Relaxed structures: Nb2WMo2

Films of Nb2WMo2 were cut with (0001) or (10-11) faces. Each has the bulk's composition, and bare surfaces. Indices refer to the conventional cell of the ordered crystal (R-3m). The in-plane lattice was held at the bulk's, and all atoms relaxed.

The (10-11) surface of Nb2WMo2 (R-3m), 11.3 Å film, relaxed in PBEsol (GPAW):
15
Lattice="5.2826 0.0004 0 -1.9208 4.0744 0 0 0 23.5061" pbc="T T F"
Nb 1.217 0.574 6.62
Mo 3.562 1.679 7.376
W 0.693 2.817 7.983
Mo 3.099 3.951 8.686
Nb 2.132 1.005 9.494
Nb -0.701 2.16 10.261
Mo 1.713 3.298 11.028
W 0.72 0.34 11.753
Mo 3.089 1.456 12.478
Nb 0.22 2.594 13.245
Nb 2.67 3.749 14.012
Mo 1.704 0.803 14.82
W 4.109 1.937 15.523
Mo 1.241 3.075 16.13
Nb 0.223 0.105 16.886
